Computed properties of Li2GeSe3 (Cm)

This crystal was derived from Cu2GeS3 (Imm2) by rearranging the Cu and Ge atoms into a pattern of space group Cm, then replacing S by Se, then replacing Cu by Li.

PBEsol: plane-wave DFT (our DFT code), gave the structure
HSE06: hybrid DFT (VASP), at the PBEsol geometry
MACE-MPA-0: machine-learned potential, relaxed for itself

Computing times, on virtual CPUs of a shared AMD EPYC server
Method | k-points | One run
PBEsol (our DFT code) | 6×6×5 | 2.6 min on 1 CPU
r2SCAN (our DFT code) | 6×6×5 | 2 min on 1 CPU
HSE06 (VASP) | 3×3×3 | not given
MACE-MPA-0 | n/a | under 1 s on 1 CPU
One run is the wall time to compute the 12-atom cell from scratch, at fixed geometry with those k-points, plus any analysis of its bands, orbitals and charges, which differs between methods.

A machine-learned potential finds that this structure, once disturbed, distorts and gains at least 8 meV per atom.

The crystal is monoclinic (Cm). Its primitive cell in extended XYZ format, in Å:
12
Lattice="2.2235 6.1276 2.7258 -2.113 6.1666 -2.7258 -4.1075 0.0369 5.2923" pbc="T T T"
Se -4.136 6.213 4.147
Se -0.141 5.771 3.686
Se -4.099 10.255 4.147
Se -2.321 4.498 0.96
Se -3.788 2.083 3.909
Se -1.903 8.214 1.393
Li -1.998 2.067 2.393
Li -3.62 8.229 5.535
Li -3.827 4.021 5.199
Li -5.975 6.313 2.473
Ge -2.318 10.236 2.72
Ge -2.355 6.199 2.72

Li has 4 Se at 2.33 to 2.85 Å; Ge has 4 Se at 2.28 to 2.45 Å.

Property | PBEsol | HSE06 | MACE-MPA-0
Band gap (eV) | 0.02 | 0.74 | n/a
Formation energy (eV/atom) | −0.649 | n/a | −0.703
Volume per atom (Å³) | 23.23 | n/a | 24.67
Bulk modulus (GPa) | 23 | n/a | 20
Shear modulus (GPa) | 7 | n/a | 9
Debye temperature from elasticity (K) | 154 | n/a | 176

The PBEsol gap is so narrow that the bands may be crossed or inverted.

At 0 K, PBEsol finds no imaginary vibration at the zone centre.